Relaxed structures: SnSiO4

In strained SnSiO4, one Sn atom in 4 was replaced by Al, In or Bi. All runs used one cell of 24 atoms, in which the atoms and the lattice normal to the strained plane relaxed.

SnSiO4 (Cmmm), under +1% of biaxial strain in the (001) plane ({001} on the underlying tetragonal axes), relaxed in PBEsol (GPAW):
{"group": "Cmmm", "cell": {"a": 6.338, "b": 6.501, "c": 2.938}, "sites": [["O", "4h", 0.2179, 0, 0.5], ["O", "4i", 0, 0.323, 0], ["Si", "2c", 0, 0.5, 0.5], ["Sn", "2a", 0, 0, 0]]}

Al substituting for Sn in SnSiO4 (Cmmm), under +1% of biaxial strain in the (001) plane ({001} on the underlying tetragonal axes), 1 in 4, relaxed in PBEsol (GPAW):
{"group": "Immm", "cell": {"a": 6.338, "b": 6.501, "c": 11.493}, "sites": [["Al", "2a", 0, 0, 0], ["O", "4g", 0, 0.3179, 0], ["O", "4h", 0, 0.3216, 0.5], ["O", "8l", 0, 0.324, 0.2516], ["O", "8m", 0.2124, 0, 0.1151], ["O", "8m", 0.2179, 0, 0.3732], ["Si", "4j", 0, 0.5, 0.123], ["Si", "4j", 0, 0.5, 0.3766], ["Sn", "2c", 0, 0, 0.5], ["Sn", "4i", 0, 0, 0.2433]]}

In substituting for Sn in SnSiO4 (Cmmm), under +1% of biaxial strain in the (001) plane ({001} on the underlying tetragonal axes), 1 in 4, relaxed in PBEsol (GPAW):
{"group": "Immm", "cell": {"a": 6.338, "b": 6.501, "c": 11.792}, "sites": [["In", "2a", 0, 0, 0], ["O", "4g", 0, 0.3267, 0], ["O", "4h", 0, 0.3228, 0.5], ["O", "8l", 0, 0.3221, 0.246], ["O", "8m", 0.2166, 0, 0.3749], ["O", "8m", 0.2264, 0, 0.1287], ["Si", "4j", 0, 0.5, 0.1217], ["Si", "4j", 0, 0.5, 0.3727], ["Sn", "2c", 0, 0, 0.5], ["Sn", "4i", 0, 0, 0.248]]}

Bi substituting for Sn in SnSiO4 (Cmmm), under +1% of biaxial strain in the (001) plane ({001} on the underlying tetragonal axes), 1 in 4, spin-polarized, relaxed in PBEsol (GPAW):
{"group": "Immm", "cell": {"a": 6.338, "b": 6.501, "c": 11.996}, "sites": [["Bi", "2a", 0, 0, 0], ["O", "4g", 0, 0.3325, 0], ["O", "4h", 0, 0.3234, 0.5], ["O", "8l", 0, 0.3211, 0.2458], ["O", "8m", 0.2167, 0, 0.3759], ["O", "8m", 0.2276, 0, 0.1335], ["Si", "4j", 0, 0.5, 0.1269], ["Si", "4j", 0, 0.5, 0.373], ["Sn", "2c", 0, 0, 0.5], ["Sn", "4i", 0, 0, 0.2523]]}
